PbNi2Sn2O7 (I4/mmm)

PbNi2Sn2O7 was built from BaNi2Sn2O7 (I4/mmm) by replacing Ba by Pb.

How was it computed?
HSE06: hybrid DFT (our DFT code), gave the structure
r2SCAN: meta-GGA DFT (our DFT code), relaxed for itself
PBEsol+U: plane-wave DFT (VASP; U = 6.4 eV on Ni d), at the HSE06 geometry

Computing times, on virtual CPUs of a shared AMD EPYC server
Method | k-points | One run
HSE06 (our DFT code) | 4×4×4 | 92 s on 2 CPUs
r2SCAN (our DFT code) | 7×7×7 | 99 s on 1 CPU
PBEsol+U (VASP) | 7×7×7 | not given
r2SCAN (our DFT code, second run) | 7×7×7 | 60 s on 1 CPU
PBEsol+DMFT (w2dynamics) | 8×8×8 | not given
One run is the wall time to compute the 12-atom cell from scratch, at fixed geometry with those k-points, plus any analysis of its bands, orbitals and charges, which differs between methods. Semilocal runs correct the energies, forces and stresses of HSE06 (our DFT code) for a coarse k-mesh, and a single run's time leaves them out. DMFT's k-points and times are for primitive cells, which can have fewer atoms, and one run covers its bands and all the iterations of its loop.

A machine-learned potential finds that this structure, once disturbed, distorts and gains at least 26 meV per atom. Spin-orbit coupling is left out of the properties listed below, though the crystal holds Pb. The HSE06 k-mesh is coarse, which can put its gap about 0.05 eV off. Bulk PbNi2Sn2O7 was computed with parallel spins. At its relaxed geometry under PBEsol, the lower of two antiparallel starts ends about 180 meV per magnetic atom lower, so the moment, gap and stability given are not the ground state's.

Where are the atoms?
{"space_group": "I4/mmm (No. 139)", "abc_angstrom": [4.117, 4.117, 16.942], "angles": [90, 90, 90], "sites": [["O", "2b", 0, 0, 0.5], ["O", "4e", 0, 0, 0.2624], ["O", "8g", 0, 0.5, 0.1219], ["Ni", "4d", 0, 0.5, 0.25], ["Sn", "4e", 0, 0, 0.3825], ["Pb", "2a", 0, 0, 0]]}

What does the calculation predict?
Property | HSE06 | r2SCAN | PBEsol+U
Band gap (eV) | 2.88 | 1.33 | 1.78
Formation energy (eV/atom) | −1.407 | −1.427 | n/a
Spin moment per atom (μB) | 0.33 | 0.33 | 0.33
Volume per atom (Å³) | 11.96 | 11.98 | n/a

Local-orbital LDA in the program SIESTA disagrees on the band gap, giving 0.00 eV. optPBE-vdW typically makes a semiconductor's gap 1.0 eV too narrow. OptPBE-vdW in the program VASP disagrees on the band gap, giving 0.00 eV. Dynamical mean-field theory (PBEsol+DMFT in w2dynamics; U = 8.9 eV and J = 0.93 eV on Ni d; a static U of 8 eV on O p) describes the paramagnet at 600 K. Such results depend on U and J, and a gap is typically 0.6 eV off. The paramagnet is an insulator, whose gap is set by a wide band with few states. It has a gap of about 2.7 eV and unscreened d moments of up to 1.9 μB.

What is known of its stability?
At 0 K, HSE06 finds it unstable in this magnetic order.